Crystal record: KCrH3 (Pm-3m)

KCrH3 was modelled from KCrF3 (I4/mcm) by replacing F by H.

Method
The geometry is from PBEsol (VASP, 520 eV cutoff) under symmetry constraints.

Computing times, on virtual CPUs of a shared server
Method | k-points | One run
PBEsol (VASP) | 9×9×9 | 50 s on 1 CPU
r2SCAN (VASP) | 9×9×9 | 2 min on 1 CPU
One run is the wall time to compute the 5-atom cell from scratch, at fixed geometry with those k-points, plus any analysis of its bands, orbitals and charges, which differs between methods.

The density of states is a broadened average over interpolated bands, and can be 20% or more from the value at the Fermi level itself. The orbitals' densities at the program's own Fermi level add up to more than the PBEsol density of states. Two such values in three are over 10% too low, and some by half. Bulk KCrH3 was computed with parallel spins. At its relaxed geometry under PBEsol, one antiparallel start ends about 420 meV per magnetic atom higher, and no other order was tried.

Structure
The crystal is cubic (Pm-3m). Its primitive cell in extended XYZ format, in Å:
5
Lattice="2.7191 -2.7191 0 2.7191 2.7191 0 0 0 3.8453" pbc="T T T"
H 1.36 -1.36 0
H 1.36 1.36 0
H 2.719 0 1.923
K 0 0 1.923
Cr 2.719 0 0

Properties
Formation energy (eV/atom): PBEsol gives 0.017
Spin moment per atom (μB): PBEsol gives 0.80
Volume per atom (Å³): PBEsol gives 11.37
Density of states at E_F (states/eV per atom): PBEsol gives 0.12

It has no band gap in PBEsol, and the states at the Fermi level are mainly Cr d.